Relaxed structures: Sc4IrPt2Zn

One point defect at a time was put into Sc4IrPt2Zn: Sc vacancy (8-fold site); Pt-on-Ir antisite. The perfect cell has 32 atoms. Its lattice was held, and the atoms relaxed.

A neutral Sc vacancy (8-fold site) in Sc4IrPt2Zn (R-3m), 32-atom cell, relaxed in r2SCAN:
{"group": "R3m", "cell": {"a": 9.246, "c": 22.761}, "sites": [["Ir", "3a", 0, 0, 0.003], ["Ir", "9b", 0.1668, 0.3337, 0.3309], ["Pt", "3a", 0, 0, 0.2498], ["Pt", "3a", 0, 0, 0.75], ["Pt", "9b", 0.0004, 0.5002, 0.747], ["Pt", "9b", 0.0012, 0.5006, 0.2462], ["Sc", "3a", 0, 0, 0.122], ["Sc", "3a", 0, 0, 0.3708], ["Sc", "3a", 0, 0, 0.6262], ["Sc", "9b", 0.0047, 0.5024, 0.626], ["Sc", "9b", 0.0117, 0.5059, 0.874], ["Sc", "9b", 0.0118, 0.5059, 0.1194], ["Sc", "9b", 0.1668, 0.3336, 0.7071], ["Zn", "3a", 0, 0, 0.5039], ["Zn", "9b", 0.0994, 0.1989, 0.8484]]}

A neutral Sc vacancy (8-fold site) in Sc4IrPt2Zn (R-3m), 32-atom cell, relaxed in PBEsol:
{"group": "R3m", "cell": {"a": 9.178, "c": 22.584}, "sites": [["Ir", "3a", 0, 0, 0.0028], ["Ir", "9b", 0.1669, 0.3337, 0.3309], ["Pt", "3a", 0, 0, 0.2506], ["Pt", "3a", 0, 0, 0.7495], ["Pt", "9b", 0.0004, 0.5002, 0.7465], ["Pt", "9b", 0.0017, 0.5009, 0.2468], ["Sc", "3a", 0, 0, 0.1223], ["Sc", "3a", 0, 0, 0.3712], ["Sc", "3a", 0, 0, 0.6262], ["Sc", "9b", 0.0048, 0.5024, 0.6258], ["Sc", "9b", 0.0117, 0.5058, 0.8739], ["Sc", "9b", 0.0118, 0.5059, 0.1195], ["Sc", "9b", 0.1668, 0.3337, 0.7075], ["Zn", "3a", 0, 0, 0.504], ["Zn", "9b", 0.101, 0.2019, 0.8478]]}

A neutral Pt-on-Ir antisite in Sc4IrPt2Zn (R-3m), 32-atom cell, relaxed in r2SCAN:
{"group": "R-3m", "cell": {"a": 9.246, "c": 22.761}, "sites": [["Ir", "9e", 0, 0.5, 0], ["Pt", "3a", 0, 0, 0], ["Pt", "6c", 0, 0, 0.2483], ["Pt", "18h", 0.0022, 0.5011, 0.2483], ["Sc", "6c", 0, 0, 0.1232], ["Sc", "6c", 0, 0, 0.3728], ["Sc", "18h", 0.0001, 0.5001, 0.1226], ["Sc", "18h", 0.0023, 0.5011, 0.3729], ["Zn", "3b", 0, 0, 0.5], ["Zn", "9d", 0, 0.5, 0.5]]}

A neutral Pt-on-Ir antisite in Sc4IrPt2Zn (R-3m), 32-atom cell, relaxed in PBEsol:
{"group": "R-3m", "cell": {"a": 9.178, "c": 22.584}, "sites": [["Ir", "9e", 0, 0.5, 0], ["Pt", "3a", 0, 0, 0], ["Pt", "6c", 0, 0, 0.2487], ["Pt", "18h", 0.0021, 0.501, 0.2488], ["Sc", "6c", 0, 0, 0.1234], ["Sc", "6c", 0, 0, 0.3729], ["Sc", "18h", 0.0001, 0.5001, 0.1227], ["Sc", "18h", 0.0023, 0.5011, 0.373], ["Zn", "3b", 0, 0, 0.5], ["Zn", "9d", 0, 0.5, 0.5]]}
